Relaxed structures: GeHg2SnO5

Hydrostatic pressure was applied to GeHg2SnO5. The atoms and the lattice relaxed at each pressure.

GeHg2SnO5 (P3m1), unstable to distortion according to a learned potential, relaxed in PBE+D3(BJ) (VASP):
{"group": "P3m1", "cell": {"a": 3.086, "c": 16.127}, "sites": [["Ge", "1a", 0, 0, 0.3564], ["Hg", "1b", "1/3", "2/3", 0.9008], ["Hg", "1c", "2/3", "1/3", 0.1059], ["O", "1a", 0, 0, 0.0055], ["O", "1b", "1/3", "2/3", 0.2986], ["O", "1b", "1/3", "2/3", 0.5733], ["O", "1c", "2/3", "1/3", 0.4126], ["O", "1c", "2/3", "1/3", 0.7073], ["Sn", "1a", 0, 0, 0.6395]]}

GeHg2SnO5 (P3m1), at 1.5 GPa, relaxed in r2SCAN+D3(BJ) (VASP):
{"group": "P3m1", "cell": {"a": 3.046, "c": 15.706}, "sites": [["Ge", "1a", 0, 0, 0.3583], ["Hg", "1b", "1/3", "2/3", 0.8991], ["Hg", "1c", "2/3", "1/3", 0.1082], ["O", "1a", 0, 0, 0.004], ["O", "1b", "1/3", "2/3", 0.3006], ["O", "1b", "1/3", "2/3", 0.5709], ["O", "1c", "2/3", "1/3", 0.415], ["O", "1c", "2/3", "1/3", 0.7061], ["Sn", "1a", 0, 0, 0.6379]]}

GeHg2SnO5 (P3m1), at 1.5 GPa, relaxed in PBE+D3(BJ) (VASP):
{"group": "P3m1", "cell": {"a": 3.076, "c": 15.687}, "sites": [["Ge", "1a", 0, 0, 0.3569], ["Hg", "1b", "1/3", "2/3", 0.8984], ["Hg", "1c", "2/3", "1/3", 0.1087], ["O", "1a", 0, 0, 0.0045], ["O", "1b", "1/3", "2/3", 0.2975], ["O", "1b", "1/3", "2/3", 0.5711], ["O", "1c", "2/3", "1/3", 0.4146], ["O", "1c", "2/3", "1/3", 0.7091], ["Sn", "1a", 0, 0, 0.6392]]}

GeHg2SnO5 (P3m1), at 3 GPa, relaxed in r2SCAN+D3(BJ) (VASP):
{"group": "P3m1", "cell": {"a": 3.039, "c": 15.403}, "sites": [["Ge", "1a", 0, 0, 0.3585], ["Hg", "1b", "1/3", "2/3", 0.8973], ["Hg", "1c", "2/3", "1/3", 0.1101], ["O", "1a", 0, 0, 0.0039], ["O", "1b", "1/3", "2/3", 0.2996], ["O", "1b", "1/3", "2/3", 0.5693], ["O", "1c", "2/3", "1/3", 0.4162], ["O", "1c", "2/3", "1/3", 0.7074], ["Sn", "1a", 0, 0, 0.6377]]}

GeHg2SnO5 (P3m1), at 3 GPa, relaxed in PBE+D3(BJ) (VASP):
{"group": "P3m1", "cell": {"a": 3.067, "c": 15.375}, "sites": [["Ge", "1a", 0, 0, 0.3575], ["Hg", "1b", "1/3", "2/3", 0.8966], ["Hg", "1c", "2/3", "1/3", 0.1105], ["O", "1a", 0, 0, 0.0043], ["O", "1b", "1/3", "2/3", 0.2968], ["O", "1b", "1/3", "2/3", 0.5692], ["O", "1c", "2/3", "1/3", 0.4162], ["O", "1c", "2/3", "1/3", 0.7101], ["Sn", "1a", 0, 0, 0.6388]]}

GeHg2SnO5 (P3m1), at 4.5 GPa, relaxed in r2SCAN+D3(BJ) (VASP):
{"group": "P3m1", "cell": {"a": 3.031, "c": 15.178}, "sites": [["Ge", "1a", 0, 0, 0.3585], ["Hg", "1b", "1/3", "2/3", 0.896], ["Hg", "1c", "2/3", "1/3", 0.1115], ["O", "1a", 0, 0, 0.004], ["O", "1b", "1/3", "2/3", 0.2987], ["O", "1b", "1/3", "2/3", 0.5682], ["O", "1c", "2/3", "1/3", 0.417], ["O", "1c", "2/3", "1/3", 0.7085], ["Sn", "1a", 0, 0, 0.6376]]}

GeHg2SnO5 (P3m1), at 4.5 GPa, relaxed in PBE+D3(BJ) (VASP):
{"group": "P3m1", "cell": {"a": 3.058, "c": 15.158}, "sites": [["Ge", "1a", 0, 0, 0.3574], ["Hg", "1b", "1/3", "2/3", 0.8953], ["Hg", "1c", "2/3", "1/3", 0.1118], ["O", "1a", 0, 0, 0.004], ["O", "1b", "1/3", "2/3", 0.2959], ["O", "1b", "1/3", "2/3", 0.5682], ["O", "1c", "2/3", "1/3", 0.417], ["O", "1c", "2/3", "1/3", 0.7114], ["Sn", "1a", 0, 0, 0.6388]]}
